Crystal record: Lu2Pt2In (P4/mbm)

This crystal was modelled from Y2Pt2In (P4/mbm) by replacing Y by Lu.

How was it computed?
The geometry is from PBEsol (our DFT code, 420 eV cutoff) under symmetry constraints. Values from the hybrid HSE06 (our DFT code), the machine-learned potential SevenNet-0 and rMS-RPBEl (VASP) follow a separate relaxation.

Computing times, on virtual CPUs of a shared AMD EPYC server
Method | k-points | One run
PBEsol (our DFT code) | 4×4×8 | 76 s on 1 CPU
rMS-RPBEl (VASP) | 4×4×8 | not given
r2SCAN+SOC (VASP) | 4×4×8 | not given
r2SCAN (our DFT code) | 4×4×8 | 61 s on 1 CPU
HSE06 (our DFT code) | 4×4×8 | 79 s on 8 CPUs
SevenNet-0 | n/a | under 1 s on 1 CPU
One run is the wall time to compute the 10-atom cell from scratch, at fixed geometry with those k-points, plus any analysis of its bands, orbitals and charges, which differs between methods.

PBEsol: This metal's shear constants change too much with the k-mesh or smearing to give. HSE06 tends to make a metal's bands too wide and its moments too large, so a GGA is often nearer to measurement. rMS-RPBEl is a regularised meta-GGA “made simple”, meant for molecules on metals. The density of states is a broadened average over interpolated bands, and can be 20% or more from the value at the Fermi level itself.

Where are the atoms?
data_Lu2Pt2In
_symmetry_space_group_name_H-M 'P4/mbm'
_symmetry_Int_Tables_number 127
_cell_length_a 7.634
_cell_length_b 7.634
_cell_length_c 3.495
_cell_angle_alpha 90
_cell_angle_beta 90
_cell_angle_gamma 90
loop_
_atom_site_label
_atom_site_fract_x
_atom_site_fract_y
_atom_site_fract_z
Lu1 0.3328 0.1672 0
In1 0 0 0.5
Pt1 0.1313 0.3687 0.5

What does the calculation predict?
Property | PBEsol | HSE06 | SevenNet-0 | rMS-RPBEl
Formation energy (eV/atom) | −1.062 | −1.220 | −1.138 | −1.077
Volume per atom (Å³) | 20.37 | 21.11 | 21.31 | 20.83
Bulk modulus (GPa) | 118 | 110 | 107 | n/a
Density of states at E_F (states/eV per atom) | 0.47 | 0.36 | n/a | 0.46
Highest phonon at Γ (cm⁻¹) | 147 | 146 | 125 | n/a

It has no band gap in PBEsol. It has none in HSE06 either. With 5×5×11 k-points in place of 4×4×8, PBEsol gives a density of states at E_F of 0.60 states/eV per atom.

What is known of its stability?
At 0 K, PBEsol finds a vibration that is very soft or unstable.